Relaxed structures: CIN

In CIN, every N atom was replaced by P, As or Sb. Each began in the structure of CIN, and the atoms and the lattice relaxed within its symmetry.

CIP (Pmmn), relaxed in rev-vdW-DF2 (VASP):
{"group": "Pmmn", "origin": 2, "cell": {"a": 4.342, "b": 6.138, "c": 7.092}, "sites": [["C", "2a", 0.25, 0.25, 0.0516], ["I", "2a", 0.25, 0.25, 0.3329], ["P", "2a", 0.25, 0.25, 0.8322]]}

CIP (Pmmn), relaxed in r2SCAN+D3(BJ) (VASP):
{"group": "Pmmn", "origin": 2, "cell": {"a": 4.383, "b": 6.221, "c": 7.127}, "sites": [["C", "2a", 0.25, 0.25, 0.0562], ["I", "2a", 0.25, 0.25, 0.3338], ["P", "2a", 0.25, 0.25, 0.8397]]}

CIAs (Pmmn), unstable to distortion according to a learned potential, relaxed in rev-vdW-DF2 (VASP):
{"group": "Pmmn", "origin": 2, "cell": {"a": 4.393, "b": 6.256, "c": 7.293}, "sites": [["As", "2a", 0.25, 0.25, 0.8298], ["C", "2a", 0.25, 0.25, 0.0599], ["I", "2a", 0.25, 0.25, 0.3338]]}

CIAs (Pmmn), unstable to distortion according to a learned potential, relaxed in r2SCAN+D3(BJ) (VASP):
{"group": "Pmmn", "origin": 2, "cell": {"a": 4.425, "b": 6.352, "c": 7.324}, "sites": [["As", "2a", 0.25, 0.25, 0.8382], ["C", "2a", 0.25, 0.25, 0.065], ["I", "2a", 0.25, 0.25, 0.3354]]}

CISb (Pmmn), relaxed in rev-vdW-DF2 (VASP):
{"group": "Pmmn", "origin": 2, "cell": {"a": 4.457, "b": 6.444, "c": 7.667}, "sites": [["C", "2a", 0.25, 0.25, 0.0814], ["I", "2a", 0.25, 0.25, 0.3427], ["Sb", "2a", 0.25, 0.25, 0.8356]]}

CISb (Pmmn), relaxed in r2SCAN+D3(BJ) (VASP):
{"group": "Pmmn", "origin": 2, "cell": {"a": 4.507, "b": 6.541, "c": 7.715}, "sites": [["C", "2a", 0.25, 0.25, 0.0888], ["I", "2a", 0.25, 0.25, 0.3461], ["Sb", "2a", 0.25, 0.25, 0.8469]]}
